Relaxed structures: WAlO4

In WAlO4, a fraction x of the Al atoms was replaced by In. Every composition used one cell of 12 atoms with 2 of these sites, and the atoms and the lattice relaxed.

WAlO4 (C2/m), relaxed in SOGGA (VASP):
{"group": "C2/m", "cell": {"a": 9.119, "b": 5.716, "c": 4.562, "beta": 92.24}, "sites": [["Al", "4i", 0.2397, 0, 0.5111], ["O", "4i", 0.0977, 0, 0.8], ["O", "4i", 0.115, 0.5, 0.7771], ["O", "8j", 0.1504, 0.2537, 0.302], ["W", "4g", 0, 0.2715, 0]]}

W2AlInO8 (Cm), relaxed in PBEsol (Quantum ESPRESSO):
{"group": "Cm", "cell": {"a": 9.303, "b": 5.941, "c": 4.727, "beta": 92.85}, "sites": [["Al", "2a", 0.2644, 0.5, 0.4827], ["In", "2a", 0.2302, 0, 0.51], ["O", "2a", 0.0968, 0, 0.8459], ["O", "2a", 0.1092, 0.5, 0.7783], ["O", "2a", 0.3842, 0, 0.1941], ["O", "2a", 0.411, 0.5, 0.2052], ["O", "4b", 0.1468, 0.2833, 0.2931], ["O", "4b", 0.3566, 0.2696, 0.7007], ["W", "4b", 0.4987, 0.2259, 0.9981]]}

W2AlInO8 (Cm), relaxed in SOGGA (VASP):
{"group": "Cm", "cell": {"a": 9.292, "b": 5.937, "c": 4.726, "beta": 92.85}, "sites": [["Al", "2a", 0.2644, 0.5, 0.4829], ["In", "2a", 0.2301, 0, 0.5101], ["O", "2a", 0.097, 0, 0.8474], ["O", "2a", 0.1094, 0.5, 0.7781], ["O", "2a", 0.3839, 0, 0.1932], ["O", "2a", 0.4111, 0.5, 0.2052], ["O", "4b", 0.1465, 0.2842, 0.2929], ["O", "4b", 0.3569, 0.2703, 0.7006], ["W", "4b", 0.4987, 0.2259, 0.9981]]}

WInO4 (C2/m), relaxed in HSE06 (VASP):
{"group": "C2/m", "cell": {"a": 9.715, "b": 6.057, "c": 4.865, "beta": 92.36}, "sites": [["In", "4i", 0.2301, 0.5, 0.5138], ["O", "4i", 0.0838, 0.5, 0.8225], ["O", "4i", 0.1059, 0, 0.7953], ["O", "8j", 0.1404, 0.2394, 0.2799], ["W", "4g", 0, 0.2241, 0]]}

WInO4 (C2/m), relaxed in PBEsol (Quantum ESPRESSO):
{"group": "C2/m", "cell": {"a": 9.705, "b": 6.062, "c": 4.864, "beta": 92.03}, "sites": [["In", "4i", 0.2308, 0.5, 0.5131], ["O", "4i", 0.0841, 0.5, 0.8222], ["O", "4i", 0.1065, 0, 0.7943], ["O", "8j", 0.1408, 0.2395, 0.2806], ["W", "4g", 0, 0.225, 0]]}

WInO4 (C2/m), relaxed in r2SCAN (VASP):
{"group": "C2/m", "cell": {"a": 9.73, "b": 6.091, "c": 4.872, "beta": 92.16}, "sites": [["In", "4i", 0.2307, 0.5, 0.5125], ["O", "4i", 0.0842, 0.5, 0.8218], ["O", "4i", 0.1064, 0, 0.7944], ["O", "8j", 0.1406, 0.2393, 0.2801], ["W", "4g", 0, 0.2249, 0]]}

WInO4 (C2/m), relaxed in SOGGA (VASP):
{"group": "C2/m", "cell": {"a": 9.716, "b": 6.057, "c": 4.867, "beta": 91.98}, "sites": [["In", "4i", 0.2308, 0.5, 0.5131], ["O", "4i", 0.084, 0.5, 0.8229], ["O", "4i", 0.1065, 0, 0.7945], ["O", "8j", 0.1402, 0.2394, 0.28], ["W", "4g", 0, 0.225, 0]]}
